ScZn2Ga (P4/mmm)

The starting structure is a calculated one from the Alexandria database (agm001224321).

We optimised the atoms and lattice with plane-wave r2SCAN in our DFT code, keeping the symmetry. For comparison we relaxed it with PBEsol (our DFT code).

Computing times, on virtual CPUs of a shared Intel Xeon server
Method | k-points | One run
r2SCAN (our DFT code) | 10×10×10 | 73 s on 1 CPU
PBEsol (our DFT code) | 10×10×10 | 42 s on 1 CPU
TPSS (VASP) | 10×10×10 | not given
OFR2 (VASP) | 10×10×10 | not given
HSE06 (our DFT code) | 8×8×8 | 44 s on 4 CPUs
One run is the wall time to compute the 4-atom cell from scratch, at fixed geometry with those k-points, plus any analysis of its bands, orbitals and charges, which differs between methods.

The plasma energy is the unscreened one, from the bands' slopes on the Fermi surface, which was sampled on a fine grid of its own, and not on the k-mesh. It is not the plasmon's energy, which is shifted by transitions between bands. Among metals that have been measured, Drude fits to optical data mostly come within 10% of such values for simple and noble metals. They are up to about 40% lower for transition metals and their compounds, and lower still for strongly correlated ones. The mean over directions is a root mean square. The resistivity is only the part that phonons cause in a perfect, ordered crystal, by the Boltzmann equation with harmonic phonons and no thermal expansion. In tests, half of 74 compounds measured 1.1 to 2 times r2SCAN's value, or 1.2 to 2.1 times PBEsol's, in part from their defects. A quarter measured more, carbides often several times as much, and a few about a third less than was computed. The mean over directions is the inverse of the mean conductivity, and is near a polycrystal's value.

Property | r2SCAN | PBEsol
Formation energy (eV/atom) | −0.406 | −0.403
Volume per atom (Å³) | 16.43 | 16.07
Resistivity from phonons at 300 K (mean over directions), in μΩ cm | 16.2 | 16.0
Drude plasma energy (mean over directions), in eV | 6.37 | 6.19

It has no band gap in r2SCAN. It has none in HSE06 either. mBEEF in the program VASP has no result, as its relaxation didn't settle in 14 steps.

At 0 K, r2SCAN finds no imaginary vibration in a supercell of 108 atoms.

The crystal is tetragonal (P4/mmm). Its primitive cell in extended XYZ format, in Å:
4
Lattice="4.0018 0 0 0 4.0018 0 0 0 4.1042" pbc="T T T"
Sc 0 0 0
Zn 0 2.001 2.052
Zn 2.001 0 2.052
Ga 2.001 2.001 0